Relaxed structures: In6SSe8

One point defect at a time was put into In6SSe8: Se vacancy (site 3 of 8); In vacancy (site 2 of 6). The perfect cell has 45 atoms. Its lattice was held, and the atoms relaxed.

In6SSe8 (Cm), relaxed in r2SCAN+D3(BJ):
{"group": "Cm", "cell": {"a": 6.949, "b": 3.916, "c": 28.576, "beta": 90.21}, "sites": [["In", "2a", 0.1754, 0.5, 0.9301], ["In", "2a", 0.1766, 0.5, 0.2667], ["In", "2a", 0.177, 0.5, 0.6032], ["In", "2a", 0.3512, 0, 0.737], ["In", "2a", 0.3541, 0, 0.064], ["In", "2a", 0.3549, 0, 0.4006], ["S", "2a", 0.1754, 0.5, 0.7769], ["Se", "2a", 0.1784, 0.5, 0.1103], ["Se", "2a", 0.1791, 0.5, 0.4469], ["Se", "2a", 0.3473, 0, 0.8843], ["Se", "2a", 0.3486, 0, 0.2208], ["Se", "2a", 0.3487, 0, 0.5573], ["Se", "2a", 0.4431, 0.5, 0.9974], ["Se", "2a", 0.444, 0.5, 0.334], ["Se", "2a", 0.4462, 0.5, 0.6704]]}

In6SSe8 (Cm), relaxed in rVV10:
{"group": "Cm", "cell": {"a": 7.116, "b": 4.005, "c": 28.635, "beta": 90.86}, "sites": [["In", "2a", 0.1805, 0.5, 0.9281], ["In", "2a", 0.1812, 0.5, 0.6012], ["In", "2a", 0.1817, 0.5, 0.2647], ["In", "2a", 0.3497, 0, 0.7383], ["In", "2a", 0.3521, 0, 0.0655], ["In", "2a", 0.3525, 0, 0.402], ["S", "2a", 0.1744, 0.5, 0.7792], ["Se", "2a", 0.1775, 0.5, 0.113], ["Se", "2a", 0.178, 0.5, 0.4495], ["Se", "2a", 0.3512, 0, 0.8817], ["Se", "2a", 0.352, 0, 0.5546], ["Se", "2a", 0.3526, 0, 0.2181], ["Se", "2a", 0.4378, 0.5, 0.9982], ["Se", "2a", 0.4385, 0.5, 0.3347], ["Se", "2a", 0.4403, 0.5, 0.671]]}

A neutral Se vacancy (site 3 of 8) in In6SSe8 (Cm), 45-atom cell, relaxed in r2SCAN+D3(BJ) (doubtful: the cells may differ in a second way, such as a distortion that only some of them made, so their differences needn't come from the stated change):
44
Lattice="3.4743 -5.8742 -0.0015 -3.4743 -5.8742 0.0015 0.0945 0 -28.5763" pbc="T T T"
Se 0.762 -7.826 -28.47
Se -2.72 -5.874 -28.468
Se 0.762 -3.922 -28.47
In -0.75 -9.795 -26.589
In -0.744 -5.874 -26.605
In -0.75 -1.953 -26.589
Se -1.925 -7.831 -25.287
Se 1.537 -5.874 -25.268
Se -1.925 -3.917 -25.287
S -0.223 -9.867 -22.185
S -0.223 -1.881 -22.185
S -0.42 -5.874 -22.146
In 1.911 -5.874 -21.101
In -1.402 -7.933 -21.018
In -1.402 -3.815 -21.018
Se 0.986 -7.831 -19.363
Se 0.986 -3.918 -19.363
In -2.143 -5.874 -18.046
In 1.342 -7.832 -16.752
In 1.342 -3.917 -16.752
Se 0.304 -10.044 -16
Se -0.111 -5.874 -15.983
Se 0.304 -1.705 -16
Se 1.839 -7.831 -12.764
Se 1.839 -3.917 -12.764
Se -1.639 -5.874 -12.72
In 0.613 -9.783 -11.427
In 0.624 -5.874 -11.427
In 0.613 -1.965 -11.427
Se 0.078 -7.837 -9.506
Se -3.419 -5.874 -9.486
Se 0.078 -3.912 -9.506
In 2.041 -7.828 -7.628
In -1.451 -5.874 -7.615
In 2.041 -3.92 -7.628
Se 0.855 -9.784 -6.305
Se 0.846 -5.874 -6.315
Se 0.855 -1.965 -6.305
Se -1.045 -9.789 -3.144
Se -1.047 -5.874 -3.141
Se -1.045 -1.959 -3.144
In -2.268 -7.833 -1.82
In 1.208 -5.874 -1.824
In -2.268 -3.915 -1.82

A neutral Se vacancy (site 3 of 8) in In6SSe8 (Cm), 45-atom cell, relaxed in rVV10 (doubtful: the cells may differ in a second way, such as a distortion that only some of them made, so their differences needn't come from the stated change):
44
Lattice="3.5578 -6.0068 -0.0211 -3.5578 -6.0068 0.0211 0.2582 0 -28.6341" pbc="T T T"
Se 0.964 -8.003 -28.531
Se -2.604 -6.007 -28.507
Se 0.964 -4.01 -28.531
In -0.63 -10.016 -26.585
In -0.625 -6.007 -26.602
In -0.63 -1.997 -26.585
Se -1.828 -8.009 -25.248
Se 1.712 -6.007 -25.25
Se -1.828 -4.004 -25.248
S -0.142 -10.102 -22.29
S -0.142 -1.911 -22.29
S -0.333 -6.007 -22.237
In 2.051 -6.007 -21.156
In -1.338 -8.126 -21.107
In -1.338 -3.887 -21.107
Se 1.114 -8.018 -19.407
Se 1.114 -3.995 -19.407
In -2.082 -6.007 -18.111
In 1.505 -8.012 -16.722
In 1.505 -4.002 -16.722
Se 0.451 -10.287 -15.985
Se 0.007 -6.007 -15.97
Se 0.451 -1.726 -15.985
Se 1.947 -8.008 -12.875
Se 1.947 -4.006 -12.875
Se -1.616 -6.007 -12.809
In 0.694 -10.003 -11.498
In 0.705 -6.007 -11.5
In 0.694 -2.01 -11.498
Se 0.17 -8.014 -9.537
Se -3.415 -6.007 -9.492
Se 0.17 -4 -9.537
In 2.13 -8.004 -7.613
In -1.45 -6.007 -7.576
In 2.13 -4.009 -7.613
Se 0.916 -10.003 -6.252
Se 0.908 -6.007 -6.264
Se 0.916 -2.011 -6.252
Se -1.081 -10.01 -3.21
Se -1.084 -6.007 -3.205
Se -1.081 -2.003 -3.21
In 1.228 -6.007 -1.871
In -2.332 -8.011 -1.847
In -2.332 -4.003 -1.847

A neutral In vacancy (site 2 of 6) in In6SSe8 (Cm), 45-atom cell, relaxed in r2SCAN+D3(BJ) (doubtful: the cells may differ in a second way, such as a distortion that only some of them made, so their differences needn't come from the stated change):
44
Lattice="3.4743 -5.8742 -0.0015 -3.4743 -5.8742 0.0015 0.0945 0 -28.5763" pbc="T T T"
Se -2.834 -5.874 -27.248
In 1.353 -7.715 -26.219
In 1.353 -4.033 -26.219
Se 0.393 -10.036 -25.475
Se 0.393 -1.713 -25.475
Se 0.153 -5.874 -24.999
S 2.093 -7.858 -22.266
S 2.093 -3.891 -22.266
S -1.439 -5.874 -22.156
In 0.878 -5.874 -21.121
In 0.849 -9.771 -21.037
In 0.849 -1.977 -21.037
Se 0.176 -7.819 -19.198
Se 0.176 -3.929 -19.198
Se -3.353 -5.874 -19.148
In 2.148 -7.816 -17.296
In -1.345 -5.874 -17.277
In 2.148 -3.932 -17.296
Se 0.967 -9.777 -15.973
Se 0.952 -5.874 -15.967
Se 0.967 -1.971 -15.973
Se -1.071 -9.79 -12.805
Se -1.075 -5.874 -12.798
Se -1.071 -1.958 -12.805
In 1.182 -9.788 -11.482
In 1.185 -5.874 -11.483
In 1.182 -1.961 -11.482
Se 0.586 -7.829 -9.553
Se 0.586 -3.919 -9.553
Se -2.898 -5.874 -9.547
In -0.898 -9.796 -7.689
In -0.896 -5.874 -7.7
In -0.898 -1.952 -7.689
Se -2.074 -7.833 -6.365
Se 1.386 -5.874 -6.352
Se -2.074 -3.915 -6.365
Se -0.551 -9.892 -3.228
Se -0.551 -1.856 -3.228
Se -0.709 -5.874 -3.126
In -1.731 -7.974 -1.922
In -1.731 -3.774 -1.922
In 1.601 -5.874 -1.849
Se 0.651 -7.861 -0.183
Se 0.651 -3.887 -0.183

A neutral In vacancy (site 2 of 6) in In6SSe8 (Cm), 45-atom cell, relaxed in rVV10 (doubtful: the cells may differ in a second way, such as a distortion that only some of them made, so their differences needn't come from the stated change):
44
Lattice="3.5578 -6.0068 -0.0211 -3.5578 -6.0068 0.0211 0.2582 0 -28.6341" pbc="T T T"
Se -2.786 -6.007 -27.254
In 1.426 -7.914 -26.212
In 1.426 -4.1 -26.212
Se 0.455 -10.32 -25.446
Se 0.455 -1.693 -25.446
Se 0.199 -6.007 -24.991
S 2.314 -8.045 -22.416
S 2.314 -3.969 -22.416
S -1.32 -6.007 -22.239
In 1.073 -6.007 -21.219
In 1.028 -9.988 -21.121
In 1.028 -2.026 -21.121
Se 0.358 -7.99 -19.273
Se 0.358 -4.023 -19.273
Se -3.282 -6.007 -19.182
In 2.305 -7.985 -17.298
In -1.281 -6.007 -17.254
In 2.305 -4.028 -17.298
Se 1.098 -9.992 -15.939
Se 1.078 -6.007 -15.932
Se 1.098 -2.021 -15.939
Se -1.043 -10.013 -12.899
Se -1.05 -6.007 -12.887
Se -1.043 -2.001 -12.899
In 1.266 -10.006 -11.551
In 1.268 -6.007 -11.554
In 1.266 -2.007 -11.551
Se 0.68 -8.007 -9.579
Se 0.68 -4.006 -9.579
Se -2.888 -6.007 -9.545
In -0.871 -10.018 -7.657
In -0.876 -6.007 -7.658
In -0.871 -1.996 -7.657
Se -2.072 -8.015 -6.287
Se 1.467 -6.007 -6.298
Se -2.072 -3.998 -6.287
Se -0.56 -10.13 -3.29
Se -0.56 -1.883 -3.29
Se -0.689 -6.007 -3.206
In -1.752 -8.148 -1.976
In -1.752 -3.865 -1.976
In 1.656 -6.007 -1.858
Se 0.658 -8.059 -0.195
Se 0.658 -3.955 -0.195
